Computed properties of Hf2Zr2C3N (R-3m)

The starting structure is that of Hf4C3N (R-3m), with half of the Hf replaced by Zr in one ordered arrangement.

Method
Structure relaxed by PBEsol in the program VASP. Relaxed separately: the machine-learned potential PET-OMat-S.

Computing times, on virtual CPUs of a shared server
Method | k-points | One run
PBEsol (VASP) | 12×12×12 | 2.8 min on 4 CPUs
r2SCAN (VASP) | 12×12×12 | 8.3 min on 6 CPUs
PET-OMat-S | n/a | under 1 s on 1 CPU
One run is the wall time to compute the 8-atom cell from scratch, at fixed geometry with those k-points, plus any analysis of its bands, orbitals and charges, which differs between methods.

The density of states is a broadened average over interpolated bands, and can be 20% or more from the value at the Fermi level itself. The formation energy's elemental references include diamond-cubic C.

Structure
Trigonal, R-3m (No. 166, hexagonal axes), with a = 3.265 Å, c = 31.891 Å
C 6c (0, 0, 0.2504), 3b (0, 0, 1/2)
N 3a (0, 0, 0)
Zr 6c (0, 0, 0.3761)
Hf 6c (0, 0, 0.1257)

Stability
At 0 K, PET-OMat-S finds no imaginary vibration in a supercell of 32 atoms.

Properties
Formation energy (eV/atom): PBEsol gives −1.271, PET-OMat-S gives −1.222
Volume per atom (Å³): PBEsol gives 12.27, PET-OMat-S gives 12.58
Bulk modulus (GPa): PET-OMat-S gives 230
Density of states at E_F (states/eV per atom): PBEsol gives 0.17

It has no band gap in PBEsol, and the states at the Fermi level are mainly Zr d, C p and Hf d.